Relaxed structures: ZrSn4S7Se3

In ZrSn4S7Se3, every Zr atom was replaced by Ge, Mo or Hf. Each began in the structure of ZrSn4S7Se3, and the atoms and the lattice relaxed within its symmetry.

ZrSn4S7Se3 (P3m1), relaxed in rev-vdW-DF2 (VASP):
{"group": "P3m1", "cell": {"a": 3.727, "c": 29.672}, "sites": [["S", "1b", "1/3", "2/3", 0.0472], ["S", "1b", "1/3", "2/3", 0.4509], ["S", "1b", "1/3", "2/3", 0.6564], ["S", "1b", "1/3", "2/3", 0.8514], ["S", "1c", "2/3", "1/3", 0.143], ["S", "1c", "2/3", "1/3", 0.7523], ["S", "1c", "2/3", "1/3", 0.9481], ["Se", "1b", "1/3", "2/3", 0.248], ["Se", "1c", "2/3", "1/3", 0.3485], ["Se", "1c", "2/3", "1/3", 0.5515], ["Sn", "1a", 0, 0, 0.1928], ["Sn", "1a", 0, 0, 0.6066], ["Sn", "1a", 0, 0, 0.8018], ["Sn", "1a", 0, 0, 0.9977], ["Zr", "1a", 0, 0, 0.4038]]}

GeSn4S7Se3 (P3m1), relaxed in rev-vdW-DF2 (VASP):
{"group": "P3m1", "cell": {"a": 3.694, "c": 29.578}, "sites": [["Ge", "1a", 0, 0, 0.4045], ["S", "1b", "1/3", "2/3", 0.0483], ["S", "1b", "1/3", "2/3", 0.4502], ["S", "1b", "1/3", "2/3", 0.6528], ["S", "1b", "1/3", "2/3", 0.8504], ["S", "1c", "2/3", "1/3", 0.1457], ["S", "1c", "2/3", "1/3", 0.7503], ["S", "1c", "2/3", "1/3", 0.9482], ["Se", "1b", "1/3", "2/3", 0.2518], ["Se", "1c", "2/3", "1/3", 0.3542], ["Se", "1c", "2/3", "1/3", 0.5467], ["Sn", "1a", 0, 0, 0.196], ["Sn", "1a", 0, 0, 0.6024], ["Sn", "1a", 0, 0, 0.8003], ["Sn", "1a", 0, 0, 0.9982]]}

HfSn4S7Se3 (P3m1), relaxed in rev-vdW-DF2 (VASP):
{"group": "P3m1", "cell": {"a": 3.719, "c": 29.742}, "sites": [["Hf", "1a", 0, 0, 0.404], ["S", "1b", "1/3", "2/3", 0.0468], ["S", "1b", "1/3", "2/3", 0.4504], ["S", "1b", "1/3", "2/3", 0.6567], ["S", "1b", "1/3", "2/3", 0.851], ["S", "1c", "2/3", "1/3", 0.1431], ["S", "1c", "2/3", "1/3", 0.752], ["S", "1c", "2/3", "1/3", 0.9478], ["Se", "1b", "1/3", "2/3", 0.248], ["Se", "1c", "2/3", "1/3", 0.3498], ["Se", "1c", "2/3", "1/3", 0.5519], ["Sn", "1a", 0, 0, 0.1929], ["Sn", "1a", 0, 0, 0.6069], ["Sn", "1a", 0, 0, 0.8015], ["Sn", "1a", 0, 0, 0.9973]]}

GeSn4S7Se3 (P3m1), held on the lattice of ZrSn4S7Se3, relaxed in r2SCAN+rVV10 (VASP):
{"group": "P3m1", "cell": {"a": 3.71, "c": 30.076}, "sites": [["Ge", "1a", 0, 0, 0.4037], ["S", "1b", "1/3", "2/3", 0.0467], ["S", "1b", "1/3", "2/3", 0.4476], ["S", "1b", "1/3", "2/3", 0.651], ["S", "1b", "1/3", "2/3", 0.8488], ["S", "1c", "2/3", "1/3", 0.1476], ["S", "1c", "2/3", "1/3", 0.7525], ["S", "1c", "2/3", "1/3", 0.9503], ["Se", "1b", "1/3", "2/3", 0.2497], ["Se", "1c", "2/3", "1/3", 0.3554], ["Se", "1c", "2/3", "1/3", 0.549], ["Sn", "1a", 0, 0, 0.196], ["Sn", "1a", 0, 0, 0.6026], ["Sn", "1a", 0, 0, 0.8006], ["Sn", "1a", 0, 0, 0.9984]]}

GeSn4S7Se3 (P3m1), held on the lattice of ZrSn4S7Se3, relaxed in rev-vdW-DF2 (VASP):
{"group": "P3m1", "cell": {"a": 3.727, "c": 29.664}, "sites": [["Ge", "1a", 0, 0, 0.4041], ["S", "1b", "1/3", "2/3", 0.048], ["S", "1b", "1/3", "2/3", 0.4495], ["S", "1b", "1/3", "2/3", 0.6521], ["S", "1b", "1/3", "2/3", 0.8502], ["S", "1c", "2/3", "1/3", 0.1463], ["S", "1c", "2/3", "1/3", 0.751], ["S", "1c", "2/3", "1/3", 0.9488], ["Se", "1b", "1/3", "2/3", 0.2515], ["Se", "1c", "2/3", "1/3", 0.3542], ["Se", "1c", "2/3", "1/3", 0.5469], ["Sn", "1a", 0, 0, 0.1961], ["Sn", "1a", 0, 0, 0.6022], ["Sn", "1a", 0, 0, 0.8006], ["Sn", "1a", 0, 0, 0.9984]]}
